Crystal record: In3Al2BN6 (Cm)

The starting structure is that of AlN (P6_3mc), with 1/2 of the Al replaced by In and 1/6 of the Al replaced by B in one ordered arrangement.

Method
VASP relaxed the cell in PBE, with PBE PAW potentials (B, N, Al, In_d), a 520 eV cutoff, Gaussian smearing of 0.02 eV. That geometry also served for the hybrid HSE06@PBE (GPAW). A copy was also relaxed with the machine-learned potential SevenNet-0.

Computing times, on virtual CPUs of a shared server
Method | k-points | One run
PBE (VASP) | 8×5×8 | not given
rSCAN (VASP) | 8×5×8 | not given
HSE06@PBE (GPAW) | 5×3×5 | 25 min on 8 CPUs
SevenNet-0 | n/a | under 1 s on 1 CPU
One run is the wall time to compute the 12-atom cell from scratch, at fixed geometry with those k-points, plus any analysis of its bands, orbitals and charges, which differs between methods.

A machine-learned potential finds that this structure, once disturbed, distorts and gains at least 88 meV per atom.

Structure
The crystal is monoclinic (Cm). Its primitive cell in POSCAR format:
In3Al2BN6
1.0
0 3.2783 0
0.0629 0 5.2224
8.6015 -1.6391 0.102
B N Al In
1 6 2 3
Direct
0.1227 0.0119 0.2454
0.8745 0.9098 0.749
0.4578 0.399 0.9156
0.2098 0.9331 0.4195
0.7719 0.3728 0.5438
0.5803 0.8547 0.1606
0.1016 0.3045 0.2031
0.7684 0.0196 0.5367
0.5617 0.4713 0.1233
0.8867 0.4988 0.7733
0.4556 0.9843 0.9112
0.2093 0.5202 0.4185

Properties
Property | Method and value
Band gap (eV) | PBE gives 1.00, HSE06@PBE gives 2.01
Formation energy (eV/atom) | PBE gives −0.333, SevenNet-0 gives −0.376
Volume per atom (Å³) | PBE gives 12.27, SevenNet-0 gives 12.36
Harmonic-mean electron mass (m_e) | PBE gives 0.182

In PBE the gap is direct; the valence edge is mainly N p; the conduction edge is mainly N s and In s.

Stability
At 0 K, SevenNet-0 finds it unstable, with imaginary vibration at the zone centre (down to 394i cm⁻¹).